Relaxed structures: Sr2Pd3InGe4

In Sr2Pd3InGe4, one Ge atom in 12 (site 2 of 3) was replaced by Al, Si or Sb. All runs used one cell of 30 atoms, in which the atoms and the lattice relaxed.

Sr2Pd3InGe4 (C222), relaxed in r2SCAN:
{"group": "C222", "cell": {"a": 6.181, "b": 6.207, "c": 10.78}, "sites": [["Ge", "2c", 0, 0.5, 0.5], ["Ge", "2d", 0, 0, 0.5], ["Ge", "4k", 0.25, 0.25, 0.851], ["In", "2b", 0, 0.5, 0], ["Pd", "2a", 0, 0, 0], ["Pd", "4k", 0.25, 0.25, 0.6187], ["Sr", "4k", 0.25, 0.25, 0.2597]]}

Sr2Pd3InGe4 (C222), relaxed in PBEsol:
{"group": "C222", "cell": {"a": 6.122, "b": 6.148, "c": 10.724}, "sites": [["Ge", "2c", 0, 0.5, 0.5], ["Ge", "2d", 0, 0, 0.5], ["Ge", "4k", 0.25, 0.25, 0.8506], ["In", "2b", 0, 0.5, 0], ["Pd", "2a", 0, 0, 0], ["Pd", "4k", 0.25, 0.25, 0.6199], ["Sr", "4k", 0.25, 0.25, 0.2591]]}

Sr2Pd3InGe4 (C222), relaxed in HSE06:
{"group": "C222", "cell": {"a": 6.166, "b": 6.202, "c": 10.803}, "sites": [["Ge", "2c", 0, 0.5, 0.5], ["Ge", "2d", 0, 0, 0.5], ["Ge", "4k", 0.25, 0.25, 0.8509], ["In", "2b", 0, 0.5, 0], ["Pd", "2a", 0, 0, 0], ["Pd", "4k", 0.25, 0.25, 0.6187], ["Sr", "4k", 0.25, 0.25, 0.2593]]}

Al substituting for Ge (site 2 of 3) in Sr2Pd3InGe4 (C222), 1 in 12, relaxed in r2SCAN:
{"group": "C222", "cell": {"a": 6.151, "b": 18.554, "c": 10.85}, "sites": [["Al", "2d", 0, 0, 0.5], ["Ge", "2c", 0, 0.5, 0.5], ["Ge", "4h", 0, 0.1628, 0.5], ["Ge", "4h", 0, 0.3345, 0.5], ["Ge", "4k", 0.25, 0.25, 0.152], ["Ge", "8l", 0.2453, 0.0825, 0.852], ["In", "2b", 0, 0.5, 0], ["In", "4g", 0, 0.1684, 0], ["Pd", "2a", 0, 0, 0], ["Pd", "4g", 0, 0.333, 0], ["Pd", "4k", 0.25, 0.25, 0.3847], ["Pd", "8l", 0.2489, 0.0815, 0.6213], ["Sr", "4k", 0.25, 0.25, 0.7377], ["Sr", "8l", 0.2456, 0.4156, 0.2566]]}

Al substituting for Ge (site 2 of 3) in Sr2Pd3InGe4 (C222), 1 in 12, relaxed in PBEsol:
{"group": "C222", "cell": {"a": 6.096, "b": 18.373, "c": 10.791}, "sites": [["Al", "2d", 0, 0, 0.5], ["Ge", "2c", 0, 0.5, 0.5], ["Ge", "4h", 0, 0.1637, 0.5], ["Ge", "4h", 0, 0.3342, 0.5], ["Ge", "4k", 0.25, 0.25, 0.152], ["Ge", "8l", 0.2459, 0.0826, 0.8515], ["In", "2b", 0, 0.5, 0], ["In", "4g", 0, 0.1682, 0], ["Pd", "2a", 0, 0, 0], ["Pd", "4g", 0, 0.3333, 0], ["Pd", "4k", 0.25, 0.25, 0.3827], ["Pd", "8l", 0.2494, 0.082, 0.622], ["Sr", "4k", 0.25, 0.25, 0.7387], ["Sr", "8l", 0.2462, 0.4157, 0.2565]]}

Al substituting for Ge (site 2 of 3) in Sr2Pd3InGe4 (C222), 1 in 12, relaxed in HSE06:
{"group": "C222", "cell": {"a": 6.145, "b": 18.539, "c": 10.864}, "sites": [["Al", "2d", 0, 0, 0.5], ["Ge", "2c", 0, 0.5, 0.5], ["Ge", "4h", 0, 0.1637, 0.5], ["Ge", "4h", 0, 0.3341, 0.5], ["Ge", "4k", 0.25, 0.25, 0.1516], ["Ge", "8l", 0.2438, 0.0819, 0.8516], ["In", "2b", 0, 0.5, 0], ["In", "4g", 0, 0.1682, 0], ["Pd", "2a", 0, 0, 0], ["Pd", "4g", 0, 0.3336, 0], ["Pd", "4k", 0.25, 0.25, 0.3841], ["Pd", "8l", 0.248, 0.0817, 0.6207], ["Sr", "4k", 0.25, 0.25, 0.7386], ["Sr", "8l", 0.2445, 0.4154, 0.2568]]}

Si substituting for Ge (site 2 of 3) in Sr2Pd3InGe4 (C222), 1 in 12, relaxed in r2SCAN:
{"group": "C222", "cell": {"a": 6.168, "b": 18.584, "c": 10.766}, "sites": [["Ge", "2c", 0, 0.5, 0.5], ["Ge", "4h", 0, 0.1661, 0.5], ["Ge", "4h", 0, 0.3352, 0.5], ["Ge", "4k", 0.25, 0.25, 0.1498], ["Ge", "8l", 0.2492, 0.0832, 0.8502], ["In", "2b", 0, 0.5, 0], ["In", "4g", 0, 0.1666, 0], ["Pd", "2a", 0, 0, 0], ["Pd", "4g", 0, 0.3333, 0], ["Pd", "4k", 0.25, 0.25, 0.3829], ["Pd", "8l", 0.2419, 0.0804, 0.6164], ["Si", "2d", 0, 0, 0.5], ["Sr", "4k", 0.25, 0.25, 0.7389], ["Sr", "8l", 0.2484, 0.4165, 0.2596]]}

Si substituting for Ge (site 2 of 3) in Sr2Pd3InGe4 (C222), 1 in 12, relaxed in PBEsol:
{"group": "C222", "cell": {"a": 6.112, "b": 18.41, "c": 10.7}, "sites": [["Ge", "2c", 0, 0.5, 0.5], ["Ge", "4h", 0, 0.1663, 0.5], ["Ge", "4h", 0, 0.3351, 0.5], ["Ge", "4k", 0.25, 0.25, 0.1501], ["Ge", "8l", 0.2495, 0.0833, 0.8497], ["In", "2b", 0, 0.5, 0], ["In", "4g", 0, 0.1666, 0], ["Pd", "2a", 0, 0, 0], ["Pd", "4g", 0, 0.3333, 0], ["Pd", "4k", 0.25, 0.25, 0.3817], ["Pd", "8l", 0.2423, 0.0806, 0.6175], ["Si", "2d", 0, 0, 0.5], ["Sr", "4k", 0.25, 0.25, 0.7395], ["Sr", "8l", 0.2485, 0.4165, 0.2593]]}

Si substituting for Ge (site 2 of 3) in Sr2Pd3InGe4 (C222), 1 in 12, relaxed in HSE06:
{"group": "C222", "cell": {"a": 6.154, "b": 18.574, "c": 10.779}, "sites": [["Ge", "2c", 0, 0.5, 0.5], ["Ge", "4h", 0, 0.1662, 0.5], ["Ge", "4h", 0, 0.3351, 0.5], ["Ge", "4k", 0.25, 0.25, 0.1498], ["Ge", "8l", 0.2494, 0.0833, 0.8499], ["In", "2b", 0, 0.5, 0], ["In", "4g", 0, 0.1665, 0], ["Pd", "2a", 0, 0, 0], ["Pd", "4g", 0, 0.3334, 0], ["Pd", "4k", 0.25, 0.25, 0.383], ["Pd", "8l", 0.2419, 0.0805, 0.6161], ["Si", "2d", 0, 0, 0.5], ["Sr", "4k", 0.25, 0.25, 0.7395], ["Sr", "8l", 0.2485, 0.4165, 0.2595]]}

Sb substituting for Ge (site 2 of 3) in Sr2Pd3InGe4 (C222), 1 in 12, relaxed in r2SCAN:
{"group": "C222", "cell": {"a": 6.205, "b": 18.7, "c": 10.873}, "sites": [["Ge", "2c", 0, 0.5, 0.5], ["Ge", "4h", 0, 0.1694, 0.5], ["Ge", "4h", 0, 0.3305, 0.5], ["Ge", "4k", 0.25, 0.25, 0.1475], ["Ge", "8l", 0.2498, 0.4166, 0.8526], ["In", "2b", 0, 0.5, 0], ["In", "4g", 0, 0.1668, 0], ["Pd", "2a", 0, 0, 0], ["Pd", "4g", 0, 0.3334, 0], ["Pd", "4k", 0.25, 0.25, 0.3772], ["Pd", "8l", 0.24, 0.4125, 0.6226], ["Sb", "2d", 0, 0, 0.5], ["Sr", "4k", 0.25, 0.25, 0.743], ["Sr", "8l", 0.2495, 0.4158, 0.2569]]}

Sb substituting for Ge (site 2 of 3) in Sr2Pd3InGe4 (C222), 1 in 12, relaxed in PBEsol:
{"group": "C222", "cell": {"a": 6.14, "b": 18.504, "c": 10.835}, "sites": [["Ge", "2c", 0, 0.5, 0.5], ["Ge", "4h", 0, 0.1692, 0.5], ["Ge", "4h", 0, 0.3308, 0.5], ["Ge", "4k", 0.25, 0.25, 0.148], ["Ge", "8l", 0.2498, 0.4166, 0.8522], ["In", "2b", 0, 0.5, 0], ["In", "4g", 0, 0.1669, 0], ["Pd", "2a", 0, 0, 0], ["Pd", "4g", 0, 0.3333, 0], ["Pd", "4k", 0.25, 0.25, 0.3762], ["Pd", "8l", 0.2403, 0.4127, 0.6241], ["Sb", "2d", 0, 0, 0.5], ["Sr", "4k", 0.25, 0.25, 0.7435], ["Sr", "8l", 0.2497, 0.4159, 0.2561]]}

Sb substituting for Ge (site 2 of 3) in Sr2Pd3InGe4 (C222), 1 in 12, relaxed in HSE06:
{"group": "C222", "cell": {"a": 6.186, "b": 18.654, "c": 10.918}, "sites": [["Ge", "2c", 0, 0.5, 0.5], ["Ge", "4h", 0, 0.1695, 0.5], ["Ge", "4h", 0, 0.3306, 0.5], ["Ge", "4k", 0.25, 0.25, 0.1476], ["Ge", "8l", 0.2494, 0.4165, 0.8525], ["In", "2b", 0, 0.5, 0], ["In", "4g", 0, 0.1668, 0], ["Pd", "2a", 0, 0, 0], ["Pd", "4g", 0, 0.3332, 0], ["Pd", "4k", 0.25, 0.25, 0.3766], ["Pd", "8l", 0.2403, 0.4127, 0.623], ["Sb", "2d", 0, 0, 0.5], ["Sr", "4k", 0.25, 0.25, 0.7435], ["Sr", "8l", 0.2499, 0.084, 0.2566]]}
